Relaxed structures: Ti3CuAl2

Biaxial strain was applied to Ti3CuAl2 in the (001) plane. Positive strain is tensile. Indices refer to the conventional cell of the ordered crystal (P2/m). On the tetragonal axes of the simpler crystal in which Al and Cu aren't told apart, (001) is of the type {101}. The atoms and the rest of the lattice relaxed, so that the only stress is the imposed one.

Ti3CuAl2 (P2/m), -1% biaxial strain in the (001) plane, spin-polarized, relaxed in PBE (VASP):
{"group": "P2/m", "cell": {"a": 4.779, "b": 2.832, "c": 6.831, "beta": 90.59}, "sites": [["Al", "2m", 0.1743, 0, 0.1723], ["Cu", "1g", 0.5, 0, 0.5], ["Ti", "1f", 0, 0.5, 0.5], ["Ti", "2n", 0.3268, 0.5, 0.8326]]}

Ti3CuAl2 (P2/m), +1% biaxial strain in the (001) plane, spin-polarized, relaxed in PBE (VASP):
{"group": "P2/m", "cell": {"a": 4.875, "b": 2.889, "c": 6.74, "beta": 91.6}, "sites": [["Al", "2m", 0.1746, 0, 0.1724], ["Cu", "1g", 0.5, 0, 0.5], ["Ti", "1f", 0, 0.5, 0.5], ["Ti", "2n", 0.3278, 0.5, 0.8314]]}

Ti3CuAl2 (P2/m), +2% biaxial strain in the (001) plane, spin-polarized, relaxed in PBE (VASP):
{"group": "P2/m", "cell": {"a": 4.924, "b": 2.918, "c": 6.693, "beta": 92.16}, "sites": [["Al", "2m", 0.1748, 0, 0.1726], ["Cu", "1g", 0.5, 0, 0.5], ["Ti", "1f", 0, 0.5, 0.5], ["Ti", "2n", 0.3283, 0.5, 0.8309]]}

Ti3CuAl2 (P2/m), +2% biaxial strain in the (001) plane, other dimensions held, spin-polarized, relaxed in PBE (VASP):
{"group": "P2/m", "cell": {"a": 4.923, "b": 2.918, "c": 6.786, "beta": 91.09}, "sites": [["Al", "2m", 0.174, 0, 0.172], ["Cu", "1g", 0.5, 0, 0.5], ["Ti", "1f", 0, 0.5, 0.5], ["Ti", "2n", 0.3285, 0.5, 0.8309]]}
